Computed properties of Hf2Nb2VN5 (I4/mmm)

Hf2Nb2VN5 was modelled from Hf2Ti2VN5 (I4/mmm; itself made from TiN by substitution) by replacing Ti by Nb.

PBEsol: plane-wave DFT (VASP), gave the structure
PET-OMat-S: machine-learned potential, relaxed for itself

Computing times, on virtual CPUs of a shared server
Method | k-points | One run
PBEsol (VASP) | 10×10×10 | 3.2 min on 8 CPUs
PET-OMat-S | n/a | under 1 s on 1 CPU
One run is the wall time to compute the 10-atom cell from scratch, at fixed geometry with those k-points, plus any analysis of its bands, orbitals and charges, which differs between methods.

A machine-learned potential finds that this structure, once disturbed, distorts and gains at least 25 meV per atom. The density of states is a broadened average over interpolated bands, and can be 20% or more from the value at the Fermi level itself. The spins were started parallel, and another order may lie lower.

The crystal is tetragonal (I4/mmm). Its primitive cell in POSCAR format:
Hf2Nb2VN5
1.0
0 -3.1038 0
-3.1038 0 0
1.5519 -1.5519 -10.9329
N Nb V Hf
5 2 1 2
Direct
0.7008 0.2992 0.5984
0.0947 0.9053 0.8106
0.5 0.5 0
0.9053 0.0947 0.1894
0.2992 0.7008 0.4016
0.5946 0.4054 0.8108
0.4054 0.5946 0.1892
0 0 0
0.8044 0.1956 0.3911
0.1956 0.8044 0.6089

At 0 K, PET-OMat-S finds it unstable, with imaginary vibration at the zone centre (down to 114i cm⁻¹).

Property | PBEsol | PET-OMat-S
Formation energy (eV/atom) | −1.491 | −1.285
Spin moment per atom (μB) | 0.09 | n/a
Volume per atom (Å³) | 10.53 | 10.96
Bulk modulus (GPa) | n/a | 267
Density of states at E_F (states/eV per atom) | 0.45 | n/a

It has no band gap in PBEsol, and the states at the Fermi level are mainly V d and Nb d.